Tetragonal OsFe2Pt from first principles

This crystal was built from RuFe2Pt (Pmmm; itself made from Fe3Pt by substitution) by replacing Ru by Os.

Method
GPAW relaxed the cell in PBEsol, with GPAW's PBE PAW data sets, plane waves to 650 eV, Gaussian smearing of 0.1 eV. That geometry also served for r2SCAN (VASP). A copy was also relaxed with the machine-learned potential SevenNet-l3i5.

Computing times, on virtual CPUs of a shared server
Method | k-points | One run
PBEsol (GPAW) | 9×9×5 | 96 s on 8 CPUs
r2SCAN (VASP) | 9×9×5 | not given
SevenNet-l3i5 | n/a | under 1 s on 1 CPU
One run is the wall time to compute the 8-atom cell from scratch, at fixed geometry with those k-points, plus any analysis of its bands, orbitals and charges, which differs between methods.

The density of states is a broadened average over interpolated bands, and can be 20% or more from the value at the Fermi level itself. Bulk OsFe2Pt was computed with one antiparallel order, which can lower its symmetry. At its relaxed geometry under PBEsol, the parallel order ends about 95 meV per magnetic atom higher, and no other order was tried.

Structure
{"space_group": "P4/mmm (No. 123)", "abc_angstrom": [3.827, 3.827, 3.513], "angles": [90, 90, 90], "sites": [["Fe", "2f", 0, 0.5, 0], ["Os", "1b", 0, 0, 0.5], ["Pt", "1d", 0.5, 0.5, 0.5]]}

Properties
Formation energy (eV/atom): PBEsol gives 0.054, SevenNet-l3i5 gives 0.006
Volume per atom (Å³): PBEsol gives 12.86, SevenNet-l3i5 gives 13.43
Bulk modulus (GPa): SevenNet-l3i5 gives 260
Density of states within 0.4 eV of E_F (states/eV per atom): PBEsol gives 1.05, r2SCAN gives 0.65

It has no band gap in PBEsol, and the states at the Fermi level are mainly Fe d and Os d.

Stability
At 0 K, SevenNet-l3i5 finds it unstable, with imaginary vibration at the zone centre (down to 48i cm⁻¹). In PBEsol it is unstable against its elements.